Relaxed structures: BaMg2Si2

Films of BaMg2Si2 with (100) faces were cut to different thicknesses. Each has the bulk's composition, and bare surfaces. The in-plane lattice was held at the bulk's, and all atoms relaxed.

The (100) surface of BaMg2Si2 (I4/mmm), 6.9 Å film, relaxed in r2SCAN:
15
Lattice="11.0131 0 0 0 4.6522 0 0 0 17.6061" pbc="T T F"
Mg 2.446 0 6.406
Mg 8.567 0 6.406
Si 1.191 2.326 6.532
Ba 5.507 2.326 6.53
Si 9.822 2.326 6.532
Ba 0 0 8.803
Si 4.271 0 8.803
Si 6.742 0 8.803
Mg 2.682 2.326 8.803
Mg 8.331 2.326 8.803
Si 1.191 2.326 11.075
Ba 5.507 2.326 11.076
Si 9.822 2.326 11.075
Mg 2.446 0 11.2
Mg 8.567 0 11.2

The (100) surface of BaMg2Si2 (I4/mmm), 6.9 Å film, relaxed in PBEsol:
15
Lattice="10.9585 0 0 0 4.6049 0 0 0 17.6061" pbc="T T F"
Mg 2.481 0 6.442
Mg 8.478 0 6.442
Si 1.179 2.302 6.543
Si 9.779 2.302 6.543
Ba 5.479 2.302 6.564
Ba 0 0 8.803
Si 4.248 0 8.803
Si 6.71 0 8.803
Mg 2.658 2.302 8.803
Mg 8.3 2.302 8.803
Ba 5.479 2.302 11.042
Si 1.179 2.302 11.063
Si 9.779 2.302 11.063
Mg 2.481 0 11.164
Mg 8.478 0 11.164

The (100) surface of BaMg2Si2 (I4/mmm), 6.9 Å film, relaxed in r2SCAN+SOC:
15
Lattice="11.0117 0 0 0 4.6537 0 0 0 17.6061" pbc="T T F"
Mg 2.447 0 6.407
Mg 8.565 0 6.407
Si 1.191 2.327 6.533
Ba 5.506 2.327 6.532
Si 9.821 2.327 6.533
Ba 0 0 8.803
Si 4.27 0 8.803
Si 6.742 0 8.803
Mg 2.682 2.327 8.803
Mg 8.33 2.327 8.803
Si 1.191 2.327 11.074
Ba 5.506 2.327 11.075
Si 9.821 2.327 11.074
Mg 2.447 0 11.199
Mg 8.565 0 11.199

The (100) surface of BaMg2Si2 (I4/mmm), 9.2 Å film, relaxed in r2SCAN:
20
Lattice="11.0131 0 0 0 4.6522 0 0 0 19.9092" pbc="T T F"
Mg 2.4 0 6.45
Mg 8.613 0 6.45
Ba 5.507 2.326 6.462
Si 1.191 2.326 6.633
Si 9.822 2.326 6.633
Si 4.255 0 8.585
Si 6.758 0 8.585
Mg 2.715 2.326 8.819
Mg 8.298 2.326 8.819
Ba 0 0 8.929
Ba 5.507 2.326 10.98
Mg 2.792 0 11.09
Mg 8.221 0 11.09
Si 1.252 2.326 11.325
Si 9.761 2.326 11.325
Si 4.315 0 13.276
Si 6.698 0 13.276
Ba 0 0 13.448
Mg 3.106 2.326 13.459
Mg 7.907 2.326 13.459

The (100) surface of BaMg2Si2 (I4/mmm), 9.2 Å film, relaxed in PBEsol:
20
Lattice="10.9585 0 0 0 4.6049 0 0 0 19.9092" pbc="T T F"
Mg 2.419 0 6.476
Mg 8.54 0 6.476
Ba 5.479 2.302 6.52
Si 1.183 2.302 6.659
Si 9.775 2.302 6.659
Si 4.239 0 8.603
Si 6.719 0 8.603
Mg 2.7 2.302 8.845
Mg 8.258 2.302 8.845
Ba 0 0 8.933
Ba 5.479 2.302 10.977
Mg 2.779 0 11.065
Mg 8.18 0 11.065
Si 1.24 2.302 11.306
Si 9.718 2.302 11.306
Si 4.296 0 13.25
Si 6.663 0 13.25
Ba 0 0 13.39
Mg 3.06 2.302 13.433
Mg 7.898 2.302 13.433

The (100) surface of BaMg2Si2 (I4/mmm), 9.2 Å film, relaxed in r2SCAN+SOC:
20
Lattice="11.0117 0 0 0 4.6537 0 0 0 19.9092" pbc="T T F"
Mg 2.401 0 6.449
Mg 8.611 0 6.449
Ba 5.506 2.327 6.463
Si 1.191 2.327 6.632
Si 9.821 2.327 6.632
Si 4.254 0 8.585
Si 6.758 0 8.585
Mg 2.713 2.327 8.819
Mg 8.298 2.327 8.819
Ba 0 0 8.929
Ba 5.506 2.327 10.98
Mg 2.792 0 11.09
Mg 8.219 0 11.09
Si 1.252 2.327 11.324
Si 9.76 2.327 11.324
Si 4.315 0 13.277
Si 6.697 0 13.277
Ba 0 0 13.446
Mg 3.105 2.327 13.46
Mg 7.907 2.327 13.46

The (100) surface of BaMg2Si2 (I4/mmm), 11.5 Å film, relaxed in r2SCAN:
25
Lattice="11.0131 0 0 0 4.6522 0 0 0 22.2123" pbc="T T F"
Mg 2.42 0 6.427
Mg 8.593 0 6.427
Ba 5.507 2.326 6.5
Si 1.192 2.326 6.577
Si 9.821 2.326 6.577
Si 4.275 0 8.66
Si 6.738 0 8.66
Mg 2.734 2.326 8.783
Mg 8.279 2.326 8.783
Ba 0 0 8.865
Mg 2.771 0 11.106
Mg 8.242 0 11.106
Si 1.256 2.326 11.106
Ba 5.507 2.326 11.106
Si 9.757 2.326 11.106
Ba 0 0 13.348
Mg 2.734 2.326 13.429
Mg 8.279 2.326 13.429
Si 4.275 0 13.552
Si 6.738 0 13.552
Si 1.192 2.326 15.635
Si 9.821 2.326 15.635
Ba 5.507 2.326 15.712
Mg 2.42 0 15.785
Mg 8.593 0 15.785

The (100) surface of BaMg2Si2 (I4/mmm), 11.5 Å film, relaxed in PBEsol:
25
Lattice="10.9585 0 0 0 4.6049 0 0 0 22.2123" pbc="T T F"
Mg 2.449 0 6.473
Mg 8.51 0 6.473
Si 1.179 2.302 6.624
Ba 5.479 2.302 6.556
Si 9.779 2.302 6.624
Si 4.259 0 8.681
Si 6.7 0 8.681
Mg 2.724 2.302 8.824
Mg 8.235 2.302 8.824
Ba 0 0 8.898
Mg 2.761 0 11.106
Mg 8.197 0 11.106
Si 1.239 2.302 11.106
Ba 5.479 2.302 11.106
Si 9.72 2.302 11.106
Ba 0 0 13.314
Mg 2.724 2.302 13.388
Mg 8.235 2.302 13.388
Si 4.259 0 13.532
Si 6.7 0 13.532
Si 1.179 2.302 15.589
Si 9.779 2.302 15.589
Mg 2.449 0 15.739
Mg 8.51 0 15.739
Ba 5.479 2.302 15.656

The (100) surface of BaMg2Si2 (I4/mmm), 11.5 Å film, relaxed in r2SCAN+SOC:
25
Lattice="11.0117 0 0 0 4.6537 0 0 0 22.2123" pbc="T T F"
Mg 2.421 0 6.426
Mg 8.59 0 6.426
Ba 5.506 2.327 6.499
Si 1.192 2.327 6.578
Si 9.82 2.327 6.578
Si 4.274 0 8.66
Si 6.738 0 8.66
Mg 2.733 2.327 8.784
Mg 8.279 2.327 8.784
Ba 0 0 8.866
Mg 2.771 0 11.106
Mg 8.241 0 11.106
Si 1.256 2.327 11.106
Ba 5.506 2.327 11.106
Si 9.755 2.327 11.106
Ba 0 0 13.347
Mg 2.733 2.327 13.428
Mg 8.279 2.327 13.428
Si 4.274 0 13.553
Si 6.738 0 13.553
Si 1.192 2.327 15.634
Si 9.82 2.327 15.634
Ba 5.506 2.327 15.713
Mg 2.421 0 15.786
Mg 8.59 0 15.786

The (100) surface of BaMg2Si2 (I4/mmm), 13.8 Å film, relaxed in r2SCAN:
30
Lattice="11.0131 0 0 0 4.6522 0 0 0 24.5153" pbc="T T F"
Mg 2.409 0 6.42
Mg 8.604 0 6.42
Ba 5.507 2.326 6.478
Si 1.197 2.326 6.583
Si 9.816 2.326 6.583
Si 4.261 0 8.6
Si 6.752 0 8.6
Mg 2.716 2.326 8.787
Mg 8.297 2.326 8.787
Ba 0 0 8.877
Ba 5.507 2.326 11.043
Mg 2.749 0 11.071
Mg 8.264 0 11.071
Si 1.241 2.326 11.183
Si 9.773 2.326 11.183
Si 4.266 0 13.333
Si 6.747 0 13.333
Mg 2.757 2.326 13.445
Mg 8.256 2.326 13.445
Ba 0 0 13.472
Ba 5.507 2.326 15.638
Mg 2.791 0 15.728
Mg 8.222 0 15.728
Si 1.245 2.326 15.916
Si 9.768 2.326 15.916
Si 4.309 0 17.932
Si 6.704 0 17.932
Ba 0 0 18.037
Mg 3.098 2.326 18.095
Mg 7.915 2.326 18.095

The (100) surface of BaMg2Si2 (I4/mmm), 13.8 Å film, relaxed in PBEsol:
30
Lattice="10.9585 0 0 0 4.6049 0 0 0 24.5153" pbc="T T F"
Mg 2.438 0 6.468
Mg 8.52 0 6.468
Ba 5.479 2.302 6.541
Si 1.187 2.302 6.64
Si 9.772 2.302 6.64
Si 4.247 0 8.637
Si 6.711 0 8.637
Mg 2.706 2.302 8.835
Mg 8.252 2.302 8.835
Ba 0 0 8.913
Mg 2.74 0 11.08
Mg 8.218 0 11.08
Ba 5.479 2.302 11.06
Si 1.225 2.302 11.192
Si 9.733 2.302 11.192
Si 4.254 0 13.323
Si 6.704 0 13.323
Mg 2.739 2.302 13.435
Mg 8.219 2.302 13.435
Ba 0 0 13.455
Ba 5.479 2.302 15.603
Mg 2.773 0 15.681
Mg 8.185 0 15.681
Si 1.232 2.302 15.878
Si 9.727 2.302 15.878
Si 4.292 0 17.875
Si 6.666 0 17.875
Ba 0 0 17.975
Mg 3.041 2.302 18.047
Mg 7.917 2.302 18.047

The (100) surface of BaMg2Si2 (I4/mmm), 13.8 Å film, relaxed in r2SCAN+SOC:
30
Lattice="11.0117 0 0 0 4.6537 0 0 0 24.5153" pbc="T T F"
Mg 2.41 0 6.419
Mg 8.602 0 6.419
Ba 5.506 2.327 6.478
Si 1.197 2.327 6.584
Si 9.815 2.327 6.584
Si 4.261 0 8.6
Si 6.751 0 8.6
Mg 2.715 2.327 8.788
Mg 8.296 2.327 8.788
Ba 0 0 8.877
Ba 5.506 2.327 11.044
Mg 2.75 0 11.071
Mg 8.262 0 11.071
Si 1.241 2.327 11.182
Si 9.771 2.327 11.182
Si 4.265 0 13.333
Si 6.746 0 13.333
Mg 2.756 2.327 13.445
Mg 8.255 2.327 13.445
Ba 0 0 13.471
Ba 5.506 2.327 15.638
Mg 2.79 0 15.728
Mg 8.221 0 15.728
Si 1.245 2.327 15.915
Si 9.767 2.327 15.915
Si 4.309 0 17.932
Si 6.703 0 17.932
Ba 0 0 18.037
Mg 3.096 2.327 18.096
Mg 7.916 2.327 18.096
